Relaxed structures: Si3N4

Biaxial strain was applied to Si3N4 in the (11-20) plane. Positive strain is tensile. The atoms and the rest of the lattice relaxed, so that the only stress is the imposed one.

Si3N4 (P31c), +1.5% biaxial strain in the (11-20) plane, relaxed in r2SCAN (our DFT code):
{"group": "Cc", "cell": {"a": 7.68, "b": 13.629, "c": 5.704, "beta": 90.14}, "sites": [["N", "4a", 0.001, 0.3331, 0.0516], ["N", "4a", 0.1315, 0.4775, 0.7286], ["N", "4a", 0.1501, 0.195, 0.7271], ["N", "4a", 0.2188, 0.1723, 0.2252], ["N", "4a", 0.3151, 0.0029, 0.4639], ["N", "4a", 0.34, 0.3432, 0.9618], ["N", "4a", 0.3442, 0.3407, 0.4631], ["N", "4a", 0.4988, 0.5, 0.2086], ["Si", "4a", 0.0293, 0.4581, 0.001], ["Si", "4a", 0.1757, 0.2556, 0.9977], ["Si", "4a", 0.2108, 0.0435, 0.2089], ["Si", "4a", 0.2963, 0.2157, 0.4977], ["Si", "4a", 0.3297, 0.4158, 0.7086], ["Si", "4a", 0.4587, 0.3741, 0.2096]]}

Si3N4 (P31c), +3% biaxial strain in the (11-20) plane, relaxed in r2SCAN (our DFT code):
{"group": "Cc", "cell": {"a": 7.612, "b": 13.83, "c": 5.788, "beta": 90.27}, "sites": [["N", "4a", 0.0018, 0.3329, 0.0479], ["N", "4a", 0.1303, 0.4777, 0.7296], ["N", "4a", 0.1507, 0.195, 0.727], ["N", "4a", 0.2195, 0.1723, 0.2234], ["N", "4a", 0.3138, 0.0041, 0.466], ["N", "4a", 0.3409, 0.3439, 0.9622], ["N", "4a", 0.3441, 0.3406, 0.4646], ["N", "4a", 0.4976, 0.4999, 0.2097], ["Si", "4a", 0.0299, 0.4573, 0.0016], ["Si", "4a", 0.1771, 0.2551, 0.9957], ["Si", "4a", 0.2114, 0.0438, 0.2097], ["Si", "4a", 0.2954, 0.2162, 0.4957], ["Si", "4a", 0.3293, 0.4153, 0.7093], ["Si", "4a", 0.458, 0.3749, 0.2112]]}

Si3N4 (P31c), +4.5% biaxial strain in the (11-20) plane, relaxed in PBEsol (our DFT code):
{"group": "Cc", "cell": {"a": 7.551, "b": 14.066, "c": 5.887, "beta": 90.42}, "sites": [["N", "4a", 0.0023, 0.3328, 0.0451], ["N", "4a", 0.1296, 0.4779, 0.7307], ["N", "4a", 0.1509, 0.195, 0.727], ["N", "4a", 0.2199, 0.172, 0.2217], ["N", "4a", 0.3132, 0.0056, 0.468], ["N", "4a", 0.3408, 0.3448, 0.9624], ["N", "4a", 0.3444, 0.34, 0.4659], ["N", "4a", 0.4967, 0.4998, 0.2103], ["Si", "4a", 0.032, 0.4562, 0.0025], ["Si", "4a", 0.1774, 0.2543, 0.9939], ["Si", "4a", 0.2126, 0.044, 0.2102], ["Si", "4a", 0.294, 0.2162, 0.4937], ["Si", "4a", 0.3293, 0.4146, 0.7095], ["Si", "4a", 0.457, 0.3756, 0.2125]]}

Si3N4 (P31c), +4.5% biaxial strain in the (11-20) plane, other dimensions held, relaxed in r2SCAN (our DFT code):
{"group": "Cc", "cell": {"a": 7.752, "b": 14.032, "c": 5.872, "beta": 90.0}, "sites": [["N", "4a", 0.0017, 0.3331, 0.4581], ["N", "4a", 0.1299, 0.4777, 0.7718], ["N", "4a", 0.1508, 0.1954, 0.7738], ["N", "4a", 0.2193, 0.1726, 0.2766], ["N", "4a", 0.3134, 0.0052, 0.0323], ["N", "4a", 0.3387, 0.3454, 0.5353], ["N", "4a", 0.3474, 0.3403, 0.0328], ["N", "4a", 0.4977, 0.4999, 0.2888], ["Si", "4a", 0.0289, 0.4574, 0.5002], ["Si", "4a", 0.177, 0.2558, 0.505], ["Si", "4a", 0.2105, 0.0438, 0.2891], ["Si", "4a", 0.2966, 0.2163, 0.0051], ["Si", "4a", 0.3293, 0.4159, 0.7897], ["Si", "4a", 0.4586, 0.3747, 0.2881]]}

Si3N4 (P31c), +4.5% biaxial strain in the (11-20) plane, other dimensions held, relaxed in PBEsol (VASP):
{"group": "Cc", "cell": {"a": 7.774, "b": 14.07, "c": 5.889, "beta": 90.0}, "sites": [["N", "4a", 0.0013, 0.3331, 0.4578], ["N", "4a", 0.1307, 0.478, 0.7724], ["N", "4a", 0.1507, 0.1951, 0.7742], ["N", "4a", 0.2187, 0.1726, 0.2768], ["N", "4a", 0.3137, 0.0059, 0.0317], ["N", "4a", 0.3378, 0.3455, 0.5346], ["N", "4a", 0.3479, 0.3398, 0.0324], ["N", "4a", 0.4979, 0.4998, 0.2888], ["Si", "4a", 0.0304, 0.457, 0.5007], ["Si", "4a", 0.1756, 0.2553, 0.5054], ["Si", "4a", 0.2109, 0.0439, 0.289], ["Si", "4a", 0.2962, 0.2156, 0.0053], ["Si", "4a", 0.3296, 0.4157, 0.7896], ["Si", "4a", 0.4585, 0.3746, 0.2877]]}
